Relaxed structures: GeSi3C4

In GeSi3C4 at 15 GPa, every Si atom was replaced by Sn or Pb. Each began in the structure of GeSi3C4, and the atoms and the lattice relaxed at 15 GPa within its symmetry.

GeSn3C4 (R3m), at 15 GPa, relaxed in PBEsol (VASP):
{"group": "R3m", "cell": {"a": 3.049, "c": 40.014}, "sites": [["C", "3a", 0, 0, 0.2589], ["C", "3a", 0, 0, 0.5128], ["C", "3a", 0, 0, 0.6685], ["C", "3a", 0, 0, 0.9368], ["Ge", "3a", 0, 0, 0.9857], ["Sn", "3a", 0, 0, 0.205], ["Sn", "3a", 0, 0, 0.4596], ["Sn", "3a", 0, 0, 0.7228]]}

GePb3C4 (R3m), at 15 GPa, relaxed in PBEsol (VASP):
{"group": "R3m", "cell": {"a": 3.085, "c": 41.86}, "sites": [["C", "3a", 0, 0, 0.0618], ["C", "3a", 0, 0, 0.3338], ["C", "3a", 0, 0, 0.488], ["C", "3a", 0, 0, 0.7387], ["Ge", "3a", 0, 0, 0.0148], ["Pb", "3a", 0, 0, 0.2792], ["Pb", "3a", 0, 0, 0.5409], ["Pb", "3a", 0, 0, 0.7928]]}
